Fe3Co4Ni5 (P2/m)

The starting structure is that of Ni3Fe (Pm-3m), with 4/9 of the Ni replaced by Co in one ordered arrangement.

VASP relaxed the cell in PBEsol, with PBE PAW potentials (Fe, Co, Ni), a 450 eV cutoff, Gaussian smearing of 0.1 eV. A copy was also relaxed with the machine-learned potential MACE-MPA-0.

Computing times, on virtual CPUs of a shared Intel Xeon server
Method | k-points | One run
PBEsol (VASP) | 7×10×5 | 3.2 min on 12 CPUs
MACE-MPA-0 | n/a | under 1 s on 1 CPU
One run is the wall time to compute the 12-atom cell from scratch, at fixed geometry with those k-points, plus any analysis of its bands, orbitals and charges, which differs between methods.

The density of states is a broadened average over interpolated bands, and can be 20% or more from the value at the Fermi level itself. The spins were started parallel, and another order may lie lower. The k-mesh alone can make changes of about 3% in the density of states, so its trend here is hardly resolved.

data_Fe3Co4Ni5
_symmetry_space_group_name_H-M 'P2/m'
_symmetry_Int_Tables_number 10
_cell_length_a 4.934
_cell_length_b 3.466
_cell_length_c 7.771
_cell_angle_alpha 90
_cell_angle_beta 107.63
_cell_angle_gamma 90
loop_
_atom_site_label
_atom_site_fract_x
_atom_site_fract_y
_atom_site_fract_z
Fe1 0.1638 0 0.3319
Fe2 0.5 0 0
Co1 0 0.5 0.5
Co2 0 0 0
Co3 0.3296 0.5 0.1657
Ni1 0.5 0.5 0.5
Ni2 0.6647 0 0.3343
Ni3 0.8297 0.5 0.1679

Formation energy (eV/atom): PBEsol gives −0.043, MACE-MPA-0 gives −0.041
Spin moment per atom (μB): PBEsol gives 1.43
Volume per atom (Å³): PBEsol gives 10.55, MACE-MPA-0 gives 11.23
Bulk modulus (GPa): MACE-MPA-0 gives 189
Density of states within 0.4 eV of E_F (states/eV per atom): PBEsol gives 0.90

It has no band gap in PBEsol, and the states at the Fermi level are mainly Co d and Ni d.

At 0 K, MACE-MPA-0 finds no imaginary vibration in a supercell of 48 atoms.